Relaxed structures: Sn4C9Si3

Hydrostatic pressure was applied to Sn4C9Si3. The atoms and the lattice relaxed at each pressure.

Sn4C9Si3 (P3m1), at 2 GPa, relaxed in rVV10:
{"group": "P3m1", "cell": {"a": 2.975, "c": 27.109}, "sites": [["C", "1a", 0, 0, 0.0754], ["C", "1a", 0, 0, 0.3658], ["C", "1a", 0, 0, 0.4628], ["C", "1a", 0, 0, 0.5198], ["C", "1a", 0, 0, 0.6572], ["C", "1b", "1/3", "2/3", 0.0923], ["C", "1c", "2/3", "1/3", 0.3848], ["C", "1c", "2/3", "1/3", 0.4422], ["C", "1c", "2/3", "1/3", 0.7825], ["Si", "1b", "1/3", "2/3", 0.1645], ["Si", "1b", "1/3", "2/3", 0.5451], ["Si", "1b", "1/3", "2/3", 0.6335], ["Sn", "1a", 0, 0, 0.2814], ["Sn", "1a", 0, 0, 0.7398], ["Sn", "1a", 0, 0, 0.989], ["Sn", "1c", "2/3", "1/3", 0.8642]]}

Sn4C9Si3 (P3m1), at 4 GPa, relaxed in rVV10:
{"group": "P3m1", "cell": {"a": 2.961, "c": 26.798}, "sites": [["C", "1a", 0, 0, 0.0763], ["C", "1a", 0, 0, 0.3638], ["C", "1a", 0, 0, 0.4615], ["C", "1a", 0, 0, 0.5191], ["C", "1a", 0, 0, 0.6578], ["C", "1b", "1/3", "2/3", 0.0931], ["C", "1c", "2/3", "1/3", 0.3829], ["C", "1c", "2/3", "1/3", 0.4409], ["C", "1c", "2/3", "1/3", 0.7844], ["Si", "1b", "1/3", "2/3", 0.166], ["Si", "1b", "1/3", "2/3", 0.5448], ["Si", "1b", "1/3", "2/3", 0.6338], ["Sn", "1a", 0, 0, 0.2787], ["Sn", "1a", 0, 0, 0.741], ["Sn", "1a", 0, 0, 0.9891], ["Sn", "1c", "2/3", "1/3", 0.8668]]}

Sn4C9Si3 (P3m1), at 6 GPa, relaxed in rVV10:
{"group": "P3m1", "cell": {"a": 2.948, "c": 26.587}, "sites": [["C", "1a", 0, 0, 0.0768], ["C", "1a", 0, 0, 0.3626], ["C", "1a", 0, 0, 0.4608], ["C", "1a", 0, 0, 0.5187], ["C", "1a", 0, 0, 0.6583], ["C", "1b", "1/3", "2/3", 0.0935], ["C", "1c", "2/3", "1/3", 0.3817], ["C", "1c", "2/3", "1/3", 0.4401], ["C", "1c", "2/3", "1/3", 0.7857], ["Si", "1b", "1/3", "2/3", 0.1669], ["Si", "1b", "1/3", "2/3", 0.5446], ["Si", "1b", "1/3", "2/3", 0.634], ["Sn", "1a", 0, 0, 0.2771], ["Sn", "1a", 0, 0, 0.7417], ["Sn", "1a", 0, 0, 0.9892], ["Sn", "1c", "2/3", "1/3", 0.8683]]}

Sn4C9Si3 (P3m1), at 8 GPa, relaxed in rVV10:
{"group": "P3m1", "cell": {"a": 2.935, "c": 26.418}, "sites": [["C", "1a", 0, 0, 0.0771], ["C", "1a", 0, 0, 0.3617], ["C", "1a", 0, 0, 0.4602], ["C", "1a", 0, 0, 0.5184], ["C", "1a", 0, 0, 0.6586], ["C", "1b", "1/3", "2/3", 0.0938], ["C", "1c", "2/3", "1/3", 0.3808], ["C", "1c", "2/3", "1/3", 0.4395], ["C", "1c", "2/3", "1/3", 0.7868], ["Si", "1b", "1/3", "2/3", 0.1675], ["Si", "1b", "1/3", "2/3", 0.5445], ["Si", "1b", "1/3", "2/3", 0.6341], ["Sn", "1a", 0, 0, 0.2759], ["Sn", "1a", 0, 0, 0.7422], ["Sn", "1a", 0, 0, 0.9893], ["Sn", "1c", "2/3", "1/3", 0.8696]]}
